Relaxed structures: MgZn5SSe5

In MgZn5SSe5, a fraction x of the Se atoms was replaced by Te. Every composition used one cell of 12 atoms with 5 of these sites, and the atoms and the lattice relaxed.

MgZn5STe2Se3 (Pm), relaxed in PBEsol (VASP):
{"group": "Pm", "cell": {"a": 7.098, "b": 4.093, "c": 10.021, "beta": 90.26}, "sites": [["Mg", "1b", 0.8448, 0.5, 0.6589], ["S", "1b", 0.1797, 0.5, 0.5817], ["Se", "1a", 0.6571, 0, 0.5785], ["Se", "1b", 0.5005, 0.5, 0.2535], ["Se", "1b", 0.8286, 0.5, 0.9185], ["Te", "1a", 0.001, 0, 0.2564], ["Te", "1a", 0.3301, 0, 0.9115], ["Zn", "1a", 0.328, 0, 0.6509], ["Zn", "1a", 0.6541, 0, 0.336], ["Zn", "1a", 0.9856, 0, 0.9973], ["Zn", "1b", 0.1827, 0.5, 0.3486], ["Zn", "1b", 0.5078, 0.5, 0.0082]]}

MgZn5STe2Se3 (Pm), relaxed in r2SCAN (VASP):
{"group": "Pm", "cell": {"a": 7.131, "b": 4.115, "c": 10.071, "beta": 90.28}, "sites": [["Mg", "1b", 0.8448, 0.5, 0.6589], ["S", "1b", 0.1785, 0.5, 0.5815], ["Se", "1a", 0.6591, 0, 0.5795], ["Se", "1b", 0.4999, 0.5, 0.2541], ["Se", "1b", 0.8292, 0.5, 0.9171], ["Te", "1a", 0.3309, 0, 0.912], ["Te", "1a", 0.9994, 0, 0.2558], ["Zn", "1a", 0.3294, 0, 0.6511], ["Zn", "1a", 0.6531, 0, 0.3373], ["Zn", "1a", 0.9853, 0, 0.9965], ["Zn", "1b", 0.1811, 0.5, 0.3479], ["Zn", "1b", 0.5094, 0.5, 0.0082]]}

MgZn5STe3Se2 (Pm), relaxed in PBEsol (VASP):
{"group": "Pm", "cell": {"a": 7.182, "b": 4.136, "c": 10.175, "beta": 90.59}, "sites": [["Mg", "1b", 0.8663, 0.5, 0.6737], ["S", "1b", 0.1814, 0.5, 0.5794], ["Se", "1b", 0.496, 0.5, 0.2462], ["Se", "1b", 0.8281, 0.5, 0.9273], ["Te", "1a", 0.0034, 0, 0.2571], ["Te", "1a", 0.3239, 0, 0.9105], ["Te", "1a", 0.6589, 0, 0.5766], ["Zn", "1a", 0.3171, 0, 0.6532], ["Zn", "1a", 0.6533, 0, 0.3221], ["Zn", "1a", 0.9862, 0, 0.0024], ["Zn", "1b", 0.1827, 0.5, 0.3479], ["Zn", "1b", 0.5026, 0.5, 0.0037]]}

MgZn5STe3Se2 (Pm), relaxed in r2SCAN (VASP):
{"group": "Pm", "cell": {"a": 7.216, "b": 4.164, "c": 10.223, "beta": 90.55}, "sites": [["Mg", "1b", 0.8647, 0.5, 0.6737], ["S", "1b", 0.1791, 0.5, 0.5802], ["Se", "1b", 0.4962, 0.5, 0.2467], ["Se", "1b", 0.8289, 0.5, 0.9263], ["Te", "1a", 0.0035, 0, 0.2566], ["Te", "1a", 0.3252, 0, 0.9106], ["Te", "1a", 0.6599, 0, 0.577], ["Zn", "1a", 0.3176, 0, 0.6528], ["Zn", "1a", 0.6534, 0, 0.3221], ["Zn", "1a", 0.9867, 0, 0.0016], ["Zn", "1b", 0.1817, 0.5, 0.3482], ["Zn", "1b", 0.5031, 0.5, 0.004]]}

MgZn5STe4Se (Pm), relaxed in PBEsol (VASP):
{"group": "Pm", "cell": {"a": 7.297, "b": 4.189, "c": 10.267, "beta": 90.43}, "sites": [["Mg", "1b", 0.8669, 0.5, 0.6546], ["S", "1b", 0.1865, 0.5, 0.5803], ["Se", "1b", 0.4939, 0.5, 0.2472], ["Te", "1a", 0.0052, 0, 0.2645], ["Te", "1a", 0.3243, 0, 0.912], ["Te", "1a", 0.6532, 0, 0.572], ["Te", "1b", 0.8276, 0.5, 0.9247], ["Zn", "1a", 0.317, 0, 0.6558], ["Zn", "1a", 0.6514, 0, 0.3192], ["Zn", "1a", 0.999, 0, 0.0118], ["Zn", "1b", 0.1854, 0.5, 0.3504], ["Zn", "1b", 0.4895, 0.5, 0.0075]]}

MgZn5STe4Se (Pm), relaxed in r2SCAN (VASP):
{"group": "Pm", "cell": {"a": 7.332, "b": 4.218, "c": 10.331, "beta": 90.39}, "sites": [["Mg", "1b", 0.8649, 0.5, 0.6547], ["S", "1b", 0.1836, 0.5, 0.5808], ["Se", "1b", 0.4948, 0.5, 0.2474], ["Te", "1a", 0.0062, 0, 0.2639], ["Te", "1a", 0.3248, 0, 0.9123], ["Te", "1a", 0.6539, 0, 0.5721], ["Te", "1b", 0.828, 0.5, 0.9239], ["Zn", "1a", 0.3172, 0, 0.656], ["Zn", "1a", 0.6522, 0, 0.3193], ["Zn", "1a", 0.9986, 0, 0.0114], ["Zn", "1b", 0.1859, 0.5, 0.3506], ["Zn", "1b", 0.4898, 0.5, 0.0077]]}

MgZn5STe5 (Pm), relaxed in PBEsol (VASP):
{"group": "Pm", "cell": {"a": 7.378, "b": 4.243, "c": 10.385, "beta": 90.37}, "sites": [["Mg", "1b", 0.8663, 0.5, 0.6575], ["S", "1b", 0.1827, 0.5, 0.5817], ["Te", "1a", 0.006, 0, 0.2648], ["Te", "1a", 0.3217, 0, 0.9064], ["Te", "1a", 0.6546, 0, 0.578], ["Te", "1b", 0.4926, 0.5, 0.2451], ["Te", "1b", 0.8334, 0.5, 0.9251], ["Zn", "1a", 0.0003, 0, 0.0129], ["Zn", "1a", 0.3148, 0, 0.6527], ["Zn", "1a", 0.664, 0, 0.3276], ["Zn", "1b", 0.1721, 0.5, 0.3559], ["Zn", "1b", 0.4916, 0.5, 0.9923]]}

MgZn5STe5 (Pm), relaxed in r2SCAN (VASP):
{"group": "Pm", "cell": {"a": 7.42, "b": 4.27, "c": 10.458, "beta": 90.32}, "sites": [["Mg", "1b", 0.8633, 0.5, 0.6576], ["S", "1b", 0.1785, 0.5, 0.5819], ["Te", "1a", 0.0055, 0, 0.2641], ["Te", "1a", 0.3245, 0, 0.9064], ["Te", "1a", 0.6544, 0, 0.5782], ["Te", "1b", 0.4925, 0.5, 0.2457], ["Te", "1b", 0.8356, 0.5, 0.9243], ["Zn", "1a", 0.0027, 0, 0.0121], ["Zn", "1a", 0.3137, 0, 0.6528], ["Zn", "1a", 0.6639, 0, 0.3279], ["Zn", "1b", 0.1709, 0.5, 0.356], ["Zn", "1b", 0.4945, 0.5, 0.9929]]}
